Relaxed structures: BP

A uniaxial stress strained BP along [110]. Positive strain is tensile. The atoms and the rest of the lattice relaxed, so that the only stress is the imposed one.

BP (F-43m), -1% uniaxial strain along [110], relaxed in PBE (Quantum ESPRESSO):
{"group": "Imm2", "cell": {"a": 3.183, "b": 3.215, "c": 4.556}, "sites": [["B", "2a", 0, 0, 0.9996], ["P", "2b", 0, 0.5, 0.7504]]}

BP (F-43m), -2% uniaxial strain along [110], relaxed in PBE (Quantum ESPRESSO):
{"group": "Imm2", "cell": {"a": 3.151, "b": 3.216, "c": 4.566}, "sites": [["B", "2a", 0, 0, 0.9991], ["P", "2b", 0, 0.5, 0.7509]]}

BP (F-43m), -3% uniaxial strain along [110], relaxed in PBE (Quantum ESPRESSO):
{"group": "Imm2", "cell": {"a": 3.118, "b": 3.216, "c": 4.575}, "sites": [["B", "2a", 0, 0, 0.9986], ["P", "2b", 0, 0.5, 0.7514]]}

BP (F-43m), -3% uniaxial strain along [110], other dimensions held, relaxed in PBE (Quantum ESPRESSO):
{"group": "Imm2", "cell": {"a": 3.118, "b": 3.215, "c": 4.547}, "sites": [["B", "2a", 0, 0, 0.0014], ["P", "2b", 0, 0.5, 0.2486]]}
